Relaxed structures: Ta3AlC2

The amount of Mg in Ta3AlC2 was varied, by putting it in place of one Al atom in cells of 48 and 24 atoms. In each cell the atoms and the lattice relaxed.

Ta3AlC2 (P63/mmc), relaxed in vdW-DF3-opt1 (Quantum ESPRESSO):
{"group": "P6_3/mmc", "cell": {"a": 3.082, "c": 19.146}, "sites": [["Al", "2b", 0, 0, 0.25], ["C", "4f", "1/3", "2/3", 0.5685], ["Ta", "2a", 0, 0, 0], ["Ta", "4f", "1/3", "2/3", 0.1344]]}

Mg substituting for Al in Ta3AlC2 (P63/mmc), 12.5% Mg, relaxed in r2SCAN (our DFT code):
{"group": "P-6m2", "cell": {"a": 6.183, "c": 19.272}, "sites": [["Al", "1b", 0, 0, 0.5], ["Al", "3j", 0.005, 0.5025, 0], ["Al", "3k", 0.5001, 0.0003, 0.5], ["C", "2h", "1/3", "2/3", 0.1833], ["C", "2i", "2/3", "1/3", 0.3193], ["C", "6n", 0.1666, 0.3332, 0.3192], ["C", "6n", 0.334, 0.167, 0.1831], ["Mg", "1a", 0, 0, 0], ["Ta", "2g", 0, 0, 0.251], ["Ta", "2h", "1/3", "2/3", 0.3849], ["Ta", "2i", "2/3", "1/3", 0.1168], ["Ta", "6n", 0.1675, 0.335, 0.1186], ["Ta", "6n", 0.3333, 0.1667, 0.3849], ["Ta", "6n", 0.5001, 0.0003, 0.2509]]}

Mg substituting for Al in Ta3AlC2 (P63/mmc), 12.5% Mg, relaxed in PBEsol (our DFT code):
{"group": "P-6m2", "cell": {"a": 6.157, "c": 19.193}, "sites": [["Al", "1b", 0, 0, 0.5], ["Al", "3j", 0.0045, 0.5023, 0], ["Al", "3k", 0.5001, 0.0001, 0.5], ["C", "2h", "1/3", "2/3", 0.1831], ["C", "2i", "2/3", "1/3", 0.3194], ["C", "6n", 0.1666, 0.3332, 0.3193], ["C", "6n", 0.3341, 0.167, 0.1829], ["Mg", "1a", 0, 0, 0], ["Ta", "2g", 0, 0, 0.251], ["Ta", "2h", "1/3", "2/3", 0.3845], ["Ta", "2i", "2/3", "1/3", 0.1172], ["Ta", "6n", 0.1675, 0.3351, 0.1189], ["Ta", "6n", 0.3333, 0.1667, 0.3845], ["Ta", "6n", 0.5001, 0.0003, 0.251]]}

Mg substituting for Al in Ta3AlC2 (P63/mmc), 12.5% Mg, relaxed in r2SCAN+SOC (our DFT code):
{"group": "P-6m2", "cell": {"a": 6.18, "c": 19.263}, "sites": [["Al", "1b", 0, 0, 0.5], ["Al", "3j", 0.0053, 0.5027, 0], ["Al", "3k", 0.5001, 0.0001, 0.5], ["C", "2h", "1/3", "2/3", 0.1833], ["C", "2i", "2/3", "1/3", 0.3193], ["C", "6n", 0.1666, 0.3332, 0.3192], ["C", "6n", 0.334, 0.167, 0.1831], ["Mg", "1a", 0, 0, 0], ["Ta", "2g", 0, 0, 0.2511], ["Ta", "2h", "1/3", "2/3", 0.3848], ["Ta", "2i", "2/3", "1/3", 0.1168], ["Ta", "6n", 0.1676, 0.3351, 0.1187], ["Ta", "6n", 0.3333, 0.1667, 0.3848], ["Ta", "6n", 0.5002, 0.0004, 0.251]]}

Mg substituting for Al in Ta3AlC2 (P63/mmc), 12.5% Mg, relaxed in HSE06 (our DFT code):
{"group": "P-6m2", "cell": {"a": 6.169, "c": 19.232}, "sites": [["Al", "1b", 0, 0, 0.5], ["Al", "3j", 0.0046, 0.5023, 0], ["Al", "3k", 0.5002, 0.0005, 0.5], ["C", "2h", "1/3", "2/3", 0.1834], ["C", "2i", "2/3", "1/3", 0.3191], ["C", "6n", 0.1666, 0.3333, 0.319], ["C", "6n", 0.3339, 0.167, 0.1833], ["Mg", "1a", 0, 0, 0], ["Ta", "2g", 0, 0, 0.251], ["Ta", "2h", "1/3", "2/3", 0.3847], ["Ta", "2i", "2/3", "1/3", 0.1171], ["Ta", "6n", 0.1675, 0.335, 0.1188], ["Ta", "6n", 0.3333, 0.1667, 0.3846], ["Ta", "6n", 0.5001, 0.0002, 0.2509]]}

Mg substituting for Al in Ta3AlC2 (P63/mmc), 25% Mg, relaxed in r2SCAN (our DFT code):
{"group": "P-6m2", "cell": {"a": 3.099, "c": 38.741}, "sites": [["Al", "1b", 0, 0, 0.5], ["Al", "2g", 0, 0, 0.2526], ["C", "2h", "1/3", "2/3", 0.1634], ["C", "2h", "1/3", "2/3", 0.3426], ["C", "2i", "2/3", "1/3", 0.0952], ["C", "2i", "2/3", "1/3", 0.4101], ["Mg", "1a", 0, 0, 0], ["Ta", "2g", 0, 0, 0.1293], ["Ta", "2g", 0, 0, 0.3763], ["Ta", "2h", "1/3", "2/3", 0.0642], ["Ta", "2h", "1/3", "2/3", 0.4427], ["Ta", "2i", "2/3", "1/3", 0.1955], ["Ta", "2i", "2/3", "1/3", 0.3101]]}

Mg substituting for Al in Ta3AlC2 (P63/mmc), 25% Mg, relaxed in PBEsol (our DFT code):
{"group": "P-6m2", "cell": {"a": 3.085, "c": 38.582}, "sites": [["Al", "1b", 0, 0, 0.5], ["Al", "2g", 0, 0, 0.2526], ["C", "2h", "1/3", "2/3", 0.1634], ["C", "2h", "1/3", "2/3", 0.3425], ["C", "2i", "2/3", "1/3", 0.0951], ["C", "2i", "2/3", "1/3", 0.4102], ["Mg", "1a", 0, 0, 0], ["Ta", "2g", 0, 0, 0.1292], ["Ta", "2g", 0, 0, 0.3763], ["Ta", "2h", "1/3", "2/3", 0.0643], ["Ta", "2h", "1/3", "2/3", 0.4426], ["Ta", "2i", "2/3", "1/3", 0.1953], ["Ta", "2i", "2/3", "1/3", 0.3102]]}

Mg substituting for Al in Ta3AlC2 (P63/mmc), 25% Mg, relaxed in vdW-DF3-opt1 (Quantum ESPRESSO):
{"group": "P-6m2", "cell": {"a": 3.094, "c": 38.584}, "sites": [["Al", "1b", 0, 0, 0.5], ["Al", "2g", 0, 0, 0.2524], ["C", "2h", "1/3", "2/3", 0.1633], ["C", "2h", "1/3", "2/3", 0.3424], ["C", "2i", "2/3", "1/3", 0.0948], ["C", "2i", "2/3", "1/3", 0.4102], ["Mg", "1a", 0, 0, 0], ["Ta", "2g", 0, 0, 0.129], ["Ta", "2g", 0, 0, 0.3763], ["Ta", "2h", "1/3", "2/3", 0.0638], ["Ta", "2h", "1/3", "2/3", 0.4428], ["Ta", "2i", "2/3", "1/3", 0.1954], ["Ta", "2i", "2/3", "1/3", 0.3098]]}

Mg substituting for Al in Ta3AlC2 (P63/mmc), 25% Mg, relaxed in r2SCAN+SOC (our DFT code):
{"group": "P-6m2", "cell": {"a": 3.097, "c": 38.729}, "sites": [["Al", "1b", 0, 0, 0.5], ["Al", "2g", 0, 0, 0.2527], ["C", "2h", "1/3", "2/3", 0.1635], ["C", "2h", "1/3", "2/3", 0.3427], ["C", "2i", "2/3", "1/3", 0.0953], ["C", "2i", "2/3", "1/3", 0.4101], ["Mg", "1a", 0, 0, 0], ["Ta", "2g", 0, 0, 0.1293], ["Ta", "2g", 0, 0, 0.3764], ["Ta", "2h", "1/3", "2/3", 0.0643], ["Ta", "2h", "1/3", "2/3", 0.4427], ["Ta", "2i", "2/3", "1/3", 0.1956], ["Ta", "2i", "2/3", "1/3", 0.3101]]}

Mg substituting for Al in Ta3AlC2 (P63/mmc), 25% Mg, relaxed in HSE06 (our DFT code):
{"group": "P-6m2", "cell": {"a": 3.093, "c": 38.654}, "sites": [["Al", "1b", 0, 0, 0.5], ["Al", "2g", 0, 0, 0.2526], ["C", "2h", "1/3", "2/3", 0.1634], ["C", "2h", "1/3", "2/3", 0.3427], ["C", "2i", "2/3", "1/3", 0.0953], ["C", "2i", "2/3", "1/3", 0.4101], ["Mg", "1a", 0, 0, 0], ["Ta", "2g", 0, 0, 0.1293], ["Ta", "2g", 0, 0, 0.3764], ["Ta", "2h", "1/3", "2/3", 0.0644], ["Ta", "2h", "1/3", "2/3", 0.4426], ["Ta", "2i", "2/3", "1/3", 0.1954], ["Ta", "2i", "2/3", "1/3", 0.3102]]}

Mg substituting for Al in Ta3AlC2 (P63/mmc), 25% Mg, relaxed in HISS (our DFT code):
{"group": "P-6m2", "cell": {"a": 3.081, "c": 38.611}, "sites": [["Al", "1b", 0, 0, 0.5], ["Al", "2g", 0, 0, 0.2529], ["C", "2h", "1/3", "2/3", 0.1635], ["C", "2h", "1/3", "2/3", 0.343], ["C", "2i", "2/3", "1/3", 0.0958], ["C", "2i", "2/3", "1/3", 0.4101], ["Mg", "1a", 0, 0, 0], ["Ta", "2g", 0, 0, 0.1296], ["Ta", "2g", 0, 0, 0.3765], ["Ta", "2h", "1/3", "2/3", 0.0646], ["Ta", "2h", "1/3", "2/3", 0.4426], ["Ta", "2i", "2/3", "1/3", 0.1958], ["Ta", "2i", "2/3", "1/3", 0.3105]]}
